Relaxed structures: GaAlO3

The Al and Ga atoms of GaAlO3 were arranged in different patterns on the sites that they share. All patterns used one cell of 20 atoms with 8 of these sites, and the atoms and the lattice relaxed.

GaAlO3 (R-3), R-3 order with 62% unlike pairs, relaxed in PBE (VASP):
{"group": "R-3", "cell": {"a": 4.939, "c": 26.797}, "sites": [["Al", "6c", 0, 0, 0.072], ["Al", "6c", 0, 0, 0.3246], ["Ga", "6c", 0, 0, 0.1788], ["Ga", "6c", 0, 0, 0.4261], ["O", "18f", 0.001, 0.3122, 0.6267], ["O", "18f", 0.0012, 0.7034, 0.8768]]}

GaAlO3 (R3), relaxed in PBE (VASP):
{"group": "R3", "cell": {"a": 4.937, "c": 26.784}, "sites": [["Al", "3a", 0, 0, 0.0674], ["Al", "3a", 0, 0, 0.4173], ["Al", "3a", 0, 0, 0.8138], ["Al", "3a", 0, 0, 0.9172], ["Ga", "3a", 0, 0, 0.1692], ["Ga", "3a", 0, 0, 0.3132], ["Ga", "3a", 0, 0, 0.5643], ["Ga", "3a", 0, 0, 0.6717], ["O", "9b", 0, 0.293, 0.866], ["O", "9b", 0.0129, 0.6966, 0.6162], ["O", "9b", 0.0223, 0.6685, 0.7823], ["O", "9b", 0.0349, 0.3565, 0.0356]]}

GaAlO3 (R-3), R-3 order with 25% unlike pairs, relaxed in PBE (VASP):
{"group": "R-3", "cell": {"a": 4.932, "c": 13.408}, "sites": [["Al", "6c", 0, 0, 0.3488], ["Ga", "6c", 0, 0, 0.1404], ["O", "18f", 0.0112, 0.3104, 0.2532]]}
